Relaxed structures: In2TeSe

Sheets with different numbers of (0001) layers were taken from layered In2TeSe, stacked as in the bulk. Indices refer to the conventional cell of the ordered crystal (R3m). Each sheet stands free in vacuum, and its atoms and in-plane lattice relaxed.

A sheet of In2TeSe (R3m), 2 layers, relaxed in PBE+D3(BJ) (GPAW):
8
Lattice="4.1632 0 0 -2.0816 3.6054 0 0 0 26.9415" pbc="T T F"
Se 2.082 1.202 6.478
In 0 0 7.693
In 0 0 10.476
Te 2.082 1.202 11.945
Se 0 2.404 14.996
In 2.082 1.202 16.21
In 2.082 1.202 18.992
Te 0 2.404 20.469

A sheet of In2TeSe (R3m), 3 layers, relaxed in PBE+D3(BJ) (GPAW):
12
Lattice="4.1665 0 0 -2.0832 3.6083 0 0 0 35.4247" pbc="T T F"
Se 2.083 1.203 6.483
In 0 0 7.695
In 0 0 10.478
Te 2.083 1.203 11.945
Se 0 2.406 14.985
In 2.083 1.203 16.195
In 2.083 1.203 18.976
Te 0 2.406 20.443
Se 0 0 23.478
In 0 2.406 24.69
In 0 2.406 27.473
Te 0 0 28.948
